Relaxed structures: VHf3TaS10

One point defect at a time was put into VHf3TaS10: V-on-Hf antisite (site 1 of 3); Hf interstitial. The perfect cell has 45 atoms. Its lattice was held, and the atoms relaxed.

VHf3TaS10 (P3m1), spin-polarized, relaxed in r2SCAN+D3(BJ):
{"group": "P3m1", "cell": {"a": 3.516, "c": 29.094}, "sites": [["Hf", "1a", 0, 0, 0.2035], ["Hf", "1a", 0, 0, 0.5955], ["Hf", "1a", 0, 0, 0.7998], ["S", "1b", "1/3", "2/3", 0.0515], ["S", "1b", "1/3", "2/3", 0.2542], ["S", "1b", "1/3", "2/3", 0.4446], ["S", "1b", "1/3", "2/3", 0.6468], ["S", "1b", "1/3", "2/3", 0.851], ["S", "1c", "2/3", "1/3", 0.1521], ["S", "1c", "2/3", "1/3", 0.3542], ["S", "1c", "2/3", "1/3", 0.5447], ["S", "1c", "2/3", "1/3", 0.7489], ["S", "1c", "2/3", "1/3", 0.952], ["Ta", "1a", 0, 0, 0.0018], ["V", "1a", 0, 0, 0.3995]]}

VHf3TaS10 (P3m1), spin-polarized, relaxed in rVV10:
{"group": "P3m1", "cell": {"a": 3.558, "c": 29.073}, "sites": [["Hf", "1a", 0, 0, 0.2034], ["Hf", "1a", 0, 0, 0.5957], ["Hf", "1a", 0, 0, 0.7997], ["S", "1b", "1/3", "2/3", 0.0522], ["S", "1b", "1/3", "2/3", 0.2549], ["S", "1b", "1/3", "2/3", 0.4452], ["S", "1b", "1/3", "2/3", 0.6476], ["S", "1b", "1/3", "2/3", 0.8516], ["S", "1c", "2/3", "1/3", 0.1514], ["S", "1c", "2/3", "1/3", 0.3538], ["S", "1c", "2/3", "1/3", 0.5441], ["S", "1c", "2/3", "1/3", 0.7481], ["S", "1c", "2/3", "1/3", 0.951], ["Ta", "1a", 0, 0, 0.0017], ["V", "1a", 0, 0, 0.3996]]}

A neutral V-on-Hf antisite (site 1 of 3) in VHf3TaS10 (P3m1), 45-atom cell, spin-polarized, relaxed in r2SCAN+D3(BJ):
{"group": "P31m", "cell": {"a": 6.09, "c": 29.094}, "sites": [["Hf", "1a", 0, 0, 0.4029], ["Hf", "1a", 0, 0, 0.7972], ["Hf", "2b", "1/3", "2/3", 0.1998], ["Hf", "2b", "1/3", "2/3", 0.403], ["Hf", "2b", "1/3", "2/3", 0.7972], ["S", "3c", 0, 0.3185, 0.2485], ["S", "3c", 0, 0.3331, 0.4541], ["S", "3c", 0, 0.3333, 0.6454], ["S", "3c", 0, 0.3333, 0.8486], ["S", "3c", 0, 0.3335, 0.0499], ["S", "3c", 0, 0.6664, 0.3519], ["S", "3c", 0, 0.6666, 0.5549], ["S", "3c", 0, 0.6667, 0.7464], ["S", "3c", 0, 0.6667, 0.9503], ["S", "3c", 0, 0.6802, 0.15], ["Ta", "1a", 0, 0, 0.0002], ["Ta", "2b", "1/3", "2/3", 0.0001], ["V", "1a", 0, 0, 0.1991], ["V", "1a", 0, 0, 0.6006], ["V", "2b", "1/3", "2/3", 0.5997]]}

A neutral V-on-Hf antisite (site 1 of 3) in VHf3TaS10 (P3m1), 45-atom cell, spin-polarized, relaxed in rVV10:
{"group": "P31m", "cell": {"a": 6.162, "c": 29.073}, "sites": [["Hf", "1a", 0, 0, 0.4026], ["Hf", "1a", 0, 0, 0.7972], ["Hf", "2b", "1/3", "2/3", 0.1999], ["Hf", "2b", "1/3", "2/3", 0.4027], ["Hf", "2b", "1/3", "2/3", 0.7972], ["S", "3c", 0, 0.319, 0.2497], ["S", "3c", 0, 0.3332, 0.4544], ["S", "3c", 0, 0.3333, 0.8492], ["S", "3c", 0, 0.3333, 0.6458], ["S", "3c", 0, 0.3335, 0.0507], ["S", "3c", 0, 0.6665, 0.3509], ["S", "3c", 0, 0.6667, 0.7457], ["S", "3c", 0, "2/3", 0.5542], ["S", "3c", 0, 0.6667, 0.9494], ["S", "3c", 0, 0.6809, 0.1499], ["Ta", "1a", 0, 0, 0.0001], ["Ta", "2b", "1/3", "2/3", 0.0001], ["V", "1a", 0, 0, 0.2004], ["V", "1a", 0, 0, 0.6], ["V", "2b", "1/3", "2/3", 0.5999]]}

A neutral Hf interstitial in VHf3TaS10 (P3m1), 45-atom cell, spin-polarized, relaxed in r2SCAN+D3(BJ):
{"group": "P31m", "cell": {"a": 6.09, "c": 29.094}, "sites": [["Hf", "1a", 0, 0, 0.1971], ["Hf", "1a", 0, 0, 0.3027], ["Hf", "1a", 0, 0, 0.4086], ["Hf", "1a", 0, 0, 0.796], ["Hf", "2b", "1/3", "2/3", 0.1966], ["Hf", "2b", "1/3", "2/3", 0.409], ["Hf", "2b", "1/3", "2/3", 0.7961], ["S", "3c", 0, 0.3327, 0.6462], ["S", "3c", 0, 0.3332, 0.0469], ["S", "3c", 0, 0.3332, 0.8474], ["S", "3c", 0, 0.3345, 0.4588], ["S", "3c", 0, 0.3384, 0.2513], ["S", "3c", 0, 0.6618, 0.3542], ["S", "3c", 0, 0.6655, 0.1466], ["S", "3c", 0, 0.6665, 0.7453], ["S", "3c", 0, 0.6666, 0.9473], ["S", "3c", 0, 0.6687, 0.5561], ["Ta", "1a", 0, 0, 0.9969], ["Ta", "2b", "1/3", "2/3", 0.997], ["V", "1a", 0, 0, 0.608], ["V", "2b", "1/3", "2/3", 0.5977]]}

A neutral Hf interstitial in VHf3TaS10 (P3m1), 45-atom cell, spin-polarized, relaxed in rVV10:
{"group": "P31m", "cell": {"a": 6.162, "c": 29.073}, "sites": [["Hf", "1a", 0, 0, 0.1949], ["Hf", "1a", 0, 0, 0.3025], ["Hf", "1a", 0, 0, 0.4104], ["Hf", "1a", 0, 0, 0.7962], ["Hf", "2b", "1/3", "2/3", 0.1952], ["Hf", "2b", "1/3", "2/3", 0.41], ["Hf", "2b", "1/3", "2/3", 0.7963], ["S", "3c", 0, 0.3332, 0.047], ["S", "3c", 0, 0.3333, 0.6476], ["S", "3c", 0, 0.3333, 0.8482], ["S", "3c", 0, 0.335, 0.4606], ["S", "3c", 0, 0.3381, 0.2506], ["S", "3c", 0, 0.662, 0.3544], ["S", "3c", 0, 0.665, 0.1443], ["S", "3c", 0, 0.6665, 0.9459], ["S", "3c", 0, 0.6666, 0.7448], ["S", "3c", 0, 0.6669, 0.5565], ["Ta", "1a", 0, 0, 0.9962], ["Ta", "2b", "1/3", "2/3", 0.9964], ["V", "1a", 0, 0, 0.6035], ["V", "2b", "1/3", "2/3", 0.6017]]}
